Relaxed structures: Ge2TeSe6

In Ge2TeSe6, a fraction x of the Se atoms was replaced by S. Every composition used one cell of 9 atoms with 6 of these sites, and the atoms and the lattice relaxed.

Ge2TeSe4S2 (Cm), relaxed in rev-vdW-DF2 (Quantum ESPRESSO):
{"group": "Cm", "cell": {"a": 15.928, "b": 3.681, "c": 7.488, "beta": 103.49}, "sites": [["Ge", "2a", 0.1709, 0.5, 0.3377], ["Ge", "2a", 0.3326, 0, 0.6583], ["S", "2a", 0.1768, 0, 0.1154], ["S", "2a", 0.4916, 0, 0.7273], ["Se", "2a", 0.0024, 0.5, 0.2709], ["Se", "2a", 0.1665, 0, 0.5808], ["Se", "2a", 0.3228, 0.5, 0.8993], ["Se", "2a", 0.3359, 0.5, 0.4162], ["Te", "2a", 0.0005, 0, 0.9942]]}

Ge2TeSe2S4 (C2/m), relaxed in rev-vdW-DF2 (Quantum ESPRESSO):
{"group": "C2/m", "cell": {"a": 15.717, "b": 3.629, "c": 7.379, "beta": 103.65}, "sites": [["Ge", "4i", 0.1685, 0.5, 0.3367], ["S", "4i", 0.0079, 0.5, 0.268], ["S", "4i", 0.1747, 0, 0.1093], ["Se", "4i", 0.1642, 0, 0.5839], ["Te", "2a", 0, 0, 0]]}

Ge2TeSeS5 (Cm), relaxed in rev-vdW-DF2 (Quantum ESPRESSO):
{"group": "Cm", "cell": {"a": 15.544, "b": 3.593, "c": 7.362, "beta": 103.66}, "sites": [["Ge", "2a", 0.1686, 0.5, 0.3413], ["Ge", "2a", 0.3291, 0, 0.6622], ["S", "2a", 0.0087, 0.5, 0.2769], ["S", "2a", 0.1692, 0, 0.5719], ["S", "2a", 0.1736, 0, 0.1086], ["S", "2a", 0.32, 0.5, 0.8845], ["S", "2a", 0.4941, 0, 0.7365], ["Se", "2a", 0.3367, 0.5, 0.4154], ["Te", "2a", 0.4999, 0.5, 0.0027]]}

Ge2TeS6 (C2/m), relaxed in rev-vdW-DF2 (Quantum ESPRESSO):
{"group": "C2/m", "cell": {"a": 15.335, "b": 3.558, "c": 7.358, "beta": 103.79}, "sites": [["Ge", "4i", 0.1704, 0.5, 0.342], ["S", "4i", 0.006, 0.5, 0.2715], ["S", "4i", 0.1681, 0, 0.572], ["S", "4i", 0.179, 0, 0.1149], ["Te", "2a", 0, 0, 0]]}
